Relaxed structures: V

In pure V, one V atom in 32 was replaced by Hf or Ta. All runs used one cell of 32 atoms, in which the atoms and the lattice relaxed.

Hf substituting for V in V (Im-3m), 1 in 32, relaxed in PBE (Quantum ESPRESSO):
{"group": "Fm-3m", "cell": {"a": 12.06}, "sites": [["Hf", "4a", 0, 0, 0], ["V", "4b", 0, 0, 0.5], ["V", "8c", 0.25, 0.25, 0.25], ["V", "24d", 0, 0.25, 0.25], ["V", "24e", 0, 0, 0.2523], ["V", "32f", 0.1237, 0.1237, 0.3763], ["V", "32f", 0.1304, 0.1304, 0.1304]]}

Ta substituting for V in V (Im-3m), 1 in 32, relaxed in PBE (Quantum ESPRESSO):
{"group": "Fm-3m", "cell": {"a": 12.03}, "sites": [["Ta", "4a", 0, 0, 0], ["V", "4b", 0, 0, 0.5], ["V", "8c", 0.25, 0.25, 0.25], ["V", "24d", 0, 0.25, 0.25], ["V", "24e", 0, 0, 0.2517], ["V", "32f", 0.1242, 0.1242, 0.3758], ["V", "32f", 0.1282, 0.1282, 0.1282]]}
